Relaxed structures: TiAu

Superlattices of TiAu and ScAu were built with (100) interfaces. Each has n planes of Ti and then n of Sc, and n was varied. Each stands free: its atoms and lattice relaxed, so the two kinds of layer share one in-plane lattice. The two pure crystals are given unstrained, in the same structure.

TiAu (Pmma), spin-polarized, relaxed in PBEsol (our DFT code):
{"group": "Pmma", "cell": {"a": 4.602, "b": 2.865, "c": 4.925}, "sites": [["Au", "2f", 0.25, 0.5, 0.3212], ["Ti", "2e", 0.25, 0, 0.8157]]}

TiAu (Pmma), spin-polarized, relaxed in AM05 (VASP):
{"group": "Pmma", "cell": {"a": 4.608, "b": 2.842, "c": 4.929}, "sites": [["Au", "2f", 0.25, 0.5, 0.3216], ["Ti", "2e", 0.25, 0, 0.8158]]}

TiAu (Pmma), spin-polarized, relaxed in rMS-RPBEl (VASP) (doubtful):
{"group": "Pmma", "cell": {"a": 4.607, "b": 2.959, "c": 4.924}, "sites": [["Au", "2f", 0.25, 0.5, 0.3234], ["Ti", "2e", 0.25, 0, 0.816]]}

TiAu (Pmma), spin-polarized, relaxed in HSEsol (our DFT code) (doubtful):
{"group": "Pmma", "cell": {"a": 4.57, "b": 2.9, "c": 4.943}, "sites": [["Au", "2f", 0.25, 0.5, 0.3285], ["Ti", "2e", 0.25, 0, 0.8244]]}

TiAu (Pmma), spin-polarized, relaxed in WC (SIESTA) (doubtful):
{"group": "Pmma", "cell": {"a": 4.587, "b": 2.945, "c": 4.879}, "sites": [["Au", "2f", 0.25, 0.5, 0.3183], ["Ti", "2e", 0.25, 0, 0.8129]]}

ScTiAu2 (Pmm2), 1 + 1 superlattice, spin-polarized, relaxed in AM05 (VASP):
{"group": "Pmm2", "cell": {"a": 3.068, "b": 4.643, "c": 4.907}, "sites": [["Au", "1c", 0.5, 0, 0.3072], ["Au", "1d", 0.5, 0.5, 0.6861], ["Sc", "1a", 0, 0, 0.7931], ["Ti", "1b", 0, 0.5, 0.2136]]}

ScTiAu2 (Pmm2), 1 + 1 superlattice, spin-polarized, relaxed in r2SCAN (our DFT code) (doubtful):
{"group": "Pmm2", "cell": {"a": 3.221, "b": 4.674, "c": 4.85}, "sites": [["Au", "1c", 0.5, 0, 0.2999], ["Au", "1d", 0.5, 0.5, 0.6977], ["Sc", "1a", 0, 0, 0.7865], ["Ti", "1b", 0, 0.5, 0.216]]}

ScTiAu2 (Pmm2), 1 + 1 superlattice, spin-polarized, relaxed in rMS-RPBEl (VASP) (doubtful):
{"group": "Pmm2", "cell": {"a": 3.215, "b": 4.693, "c": 4.854}, "sites": [["Au", "1c", 0.5, 0, 0.2981], ["Au", "1d", 0.5, 0.5, 0.6986], ["Sc", "1a", 0, 0, 0.7843], ["Ti", "1b", 0, 0.5, 0.219]]}

ScTiAu2 (Pmm2), 1 + 1 superlattice, spin-polarized, relaxed in HSE06 (our DFT code):
{"group": "Pmm2", "cell": {"a": 3.102, "b": 4.713, "c": 4.97}, "sites": [["Au", "1c", 0.5, 0, 0.3093], ["Au", "1d", 0.5, 0.5, 0.6866], ["Sc", "1a", 0, 0, 0.7888], ["Ti", "1b", 0, 0.5, 0.2153]]}

ScTiAu2 (Pmm2), 1 + 1 superlattice, spin-polarized, relaxed in HSEsol (our DFT code):
{"group": "Pmm2", "cell": {"a": 3.064, "b": 4.66, "c": 4.937}, "sites": [["Au", "1c", 0.5, 0, 0.3114], ["Au", "1d", 0.5, 0.5, 0.684], ["Sc", "1a", 0, 0, 0.791], ["Ti", "1b", 0, 0.5, 0.2136]]}

ScTiAu2 (Pmm2), 1 + 1 superlattice, spin-polarized, relaxed in WC (SIESTA):
{"group": "Pmm2", "cell": {"a": 3.108, "b": 4.653, "c": 4.869}, "sites": [["Au", "1c", 0.5, 0, 0.3016], ["Au", "1d", 0.5, 0.5, 0.6939], ["Sc", "1a", 0, 0, 0.7886], ["Ti", "1b", 0, 0.5, 0.2159]]}

ScTiAu2 (P2/m), 2 + 2 superlattice, spin-polarized, relaxed in r2SCAN (our DFT code):
{"group": "P2/m", "cell": {"a": 4.699, "b": 3.196, "c": 9.644, "beta": 92.72}, "sites": [["Au", "2n", 0.2451, 0.5, 0.341], ["Au", "2n", 0.2929, 0.5, 0.8588], ["Sc", "2m", 0.2544, 0, 0.6149], ["Ti", "2m", 0.2128, 0, 0.101]]}

ScTiAu2 (Pmm2), 3 + 3 superlattice, spin-polarized, relaxed in PBEsol (our DFT code):
{"group": "Pmm2", "cell": {"a": 3.123, "b": 13.886, "c": 4.872}, "sites": [["Au", "1c", 0.5, 0, 0.6965], ["Au", "1d", 0.5, 0.5, 0.3263], ["Au", "2h", 0.5, 0.1754, 0.2969], ["Au", "2h", 0.5, 0.3388, 0.6882], ["Sc", "1a", 0, 0, 0.2184], ["Sc", "2g", 0, 0.172, 0.7783], ["Ti", "1b", 0, 0.5, 0.821], ["Ti", "2g", 0, 0.3421, 0.2055]]}

ScTiAu2 (Pmm2), 3 + 3 superlattice, spin-polarized, relaxed in r2SCAN (our DFT code) (doubtful):
{"group": "Pmm2", "cell": {"a": 3.16, "b": 14.058, "c": 4.89}, "sites": [["Au", "1c", 0.5, 0, 0.7081], ["Au", "1d", 0.5, 0.5, 0.3287], ["Au", "2h", 0.5, 0.1731, 0.2935], ["Au", "2h", 0.5, 0.3376, 0.6867], ["Sc", "1a", 0, 0, 0.2265], ["Sc", "2g", 0, 0.1732, 0.7777], ["Ti", "1b", 0, 0.5, 0.8223], ["Ti", "2g", 0, 0.3421, 0.1993]]}

ScAu (Pmma), relaxed in PBEsol (our DFT code):
{"group": "Pmma", "cell": {"a": 4.725, "b": 3.322, "c": 4.813}, "sites": [["Au", "2f", 0.25, 0.5, 0.2827], ["Sc", "2e", 0.25, 0, 0.7658]]}

ScAu (Pmma), relaxed in r2SCAN (our DFT code):
{"group": "Pmma", "cell": {"a": 4.768, "b": 3.356, "c": 4.841}, "sites": [["Au", "2f", 0.25, 0.5, 0.2793], ["Sc", "2e", 0.25, 0, 0.7633]]}

ScAu (Pmma), relaxed in HSE06 (our DFT code):
{"group": "Pmma", "cell": {"a": 4.792, "b": 3.391, "c": 4.807}, "sites": [["Au", "2f", 0.25, 0.5, 0.2657], ["Sc", "2e", 0.25, 0, 0.7564]]}
